Relaxed structures: Nb2CuC

In Nb2CuC, every Nb atom was replaced by Ti, Mo or Hf. Each began in the structure of Nb2CuC, and the atoms and the lattice relaxed within its symmetry.

Nb2CuC (P63/mmc), relaxed in AM05 (VASP):
{"group": "P6_3/mmc", "cell": {"a": 3.116, "c": 13.132}, "sites": [["C", "2a", 0, 0, 0], ["Cu", "2c", "1/3", "2/3", 0.25], ["Nb", "4f", "1/3", "2/3", 0.592]]}

Nb2CuC (P63/mmc), relaxed in MS-B86bl (VASP):
{"group": "P6_3/mmc", "cell": {"a": 3.125, "c": 13.151}, "sites": [["C", "2a", 0, 0, 0], ["Cu", "2c", "1/3", "2/3", 0.25], ["Nb", "4f", "1/3", "2/3", 0.5919]]}

Nb2CuC (P63/mmc), relaxed in r2SCAN+SOC (our DFT code):
{"group": "P6_3/mmc", "cell": {"a": 3.13, "c": 13.167}, "sites": [["C", "2a", 0, 0, 0], ["Cu", "2c", "1/3", "2/3", 0.25], ["Nb", "4f", "1/3", "2/3", 0.5923]]}

Ti2CuC (P63/mmc), relaxed in PBEsol (our DFT code):
{"group": "P6_3/mmc", "cell": {"a": 2.987, "c": 13.054}, "sites": [["C", "2a", 0, 0, 0], ["Cu", "2c", "1/3", "2/3", 0.25], ["Ti", "4f", "1/3", "2/3", 0.5906]]}

Ti2CuC (P63/mmc), relaxed in MS-B86bl (VASP):
{"group": "P6_3/mmc", "cell": {"a": 3.027, "c": 13.057}, "sites": [["C", "2a", 0, 0, 0], ["Cu", "2c", "1/3", "2/3", 0.25], ["Ti", "4f", "1/3", "2/3", 0.5919]]}

Ti2CuC (P63/mmc), relaxed in r2SCAN+SOC (our DFT code):
{"group": "P6_3/mmc", "cell": {"a": 3.014, "c": 13.12}, "sites": [["C", "2a", 0, 0, 0], ["Cu", "2c", "1/3", "2/3", 0.25], ["Ti", "4f", "1/3", "2/3", 0.5907]]}

Mo2CuC (P63/mmc), relaxed in PBEsol (our DFT code):
{"group": "P6_3/mmc", "cell": {"a": 3.045, "c": 12.547}, "sites": [["C", "2a", 0, 0, 0], ["Cu", "2c", "1/3", "2/3", 0.25], ["Mo", "4f", "1/3", "2/3", 0.5889]]}

Mo2CuC (P63/mmc), relaxed in MS-B86bl (VASP):
{"group": "P6_3/mmc", "cell": {"a": 3.057, "c": 12.651}, "sites": [["C", "2a", 0, 0, 0], ["Cu", "2c", "1/3", "2/3", 0.25], ["Mo", "4f", "1/3", "2/3", 0.5887]]}

Mo2CuC (P63/mmc), relaxed in r2SCAN+SOC (our DFT code):
{"group": "P6_3/mmc", "cell": {"a": 3.064, "c": 12.614}, "sites": [["C", "2a", 0, 0, 0], ["Cu", "2c", "1/3", "2/3", 0.25], ["Mo", "4f", "1/3", "2/3", 0.5888]]}

Hf2CuC (P63/mmc), relaxed in PBEsol (our DFT code):
{"group": "P6_3/mmc", "cell": {"a": 3.225, "c": 13.335}, "sites": [["C", "2a", 0, 0, 0], ["Cu", "2c", "1/3", "2/3", 0.25], ["Hf", "4f", "1/3", "2/3", 0.5968]]}

Hf2CuC (P63/mmc), relaxed in AM05 (VASP):
{"group": "P6_3/mmc", "cell": {"a": 3.214, "c": 13.393}, "sites": [["C", "2a", 0, 0, 0], ["Cu", "2c", "1/3", "2/3", 0.25], ["Hf", "4f", "1/3", "2/3", 0.5961]]}

Hf2CuC (P63/mmc), relaxed in MS-B86bl (VASP):
{"group": "P6_3/mmc", "cell": {"a": 3.24, "c": 13.412}, "sites": [["C", "2a", 0, 0, 0], ["Cu", "2c", "1/3", "2/3", 0.25], ["Hf", "4f", "1/3", "2/3", 0.5965]]}

Hf2CuC (P63/mmc), relaxed in r2SCAN+SOC (our DFT code):
{"group": "P6_3/mmc", "cell": {"a": 3.252, "c": 13.353}, "sites": [["C", "2a", 0, 0, 0], ["Cu", "2c", "1/3", "2/3", 0.25], ["Hf", "4f", "1/3", "2/3", 0.5972]]}

Mo2CuC (P63/mmc), held on the lattice of Nb2CuC, relaxed in r2SCAN (our DFT code):
{"group": "P6_3/mmc", "cell": {"a": 3.13, "c": 13.164}, "sites": [["C", "2a", 0, 0, 0], ["Cu", "2c", "1/3", "2/3", 0.25], ["Mo", "4f", "1/3", "2/3", 0.5849]]}

Mo2CuC (P63/mmc), held on the lattice of Nb2CuC, relaxed in PBEsol (our DFT code):
{"group": "P6_3/mmc", "cell": {"a": 3.11, "c": 13.066}, "sites": [["C", "2a", 0, 0, 0], ["Cu", "2c", "1/3", "2/3", 0.25], ["Mo", "4f", "1/3", "2/3", 0.5853]]}

Mo2CuC (P63/mmc), held on the lattice of Nb2CuC, relaxed in MS-B86bl (VASP):
{"group": "P6_3/mmc", "cell": {"a": 3.125, "c": 13.151}, "sites": [["C", "2a", 0, 0, 0], ["Cu", "2c", "1/3", "2/3", 0.25], ["Mo", "4f", "1/3", "2/3", 0.585]]}

Mo2CuC (P63/mmc), held on the lattice of Nb2CuC, relaxed in r2SCAN+SOC (our DFT code):
{"group": "P6_3/mmc", "cell": {"a": 3.13, "c": 13.167}, "sites": [["C", "2a", 0, 0, 0], ["Cu", "2c", "1/3", "2/3", 0.25], ["Mo", "4f", "1/3", "2/3", 0.5849]]}
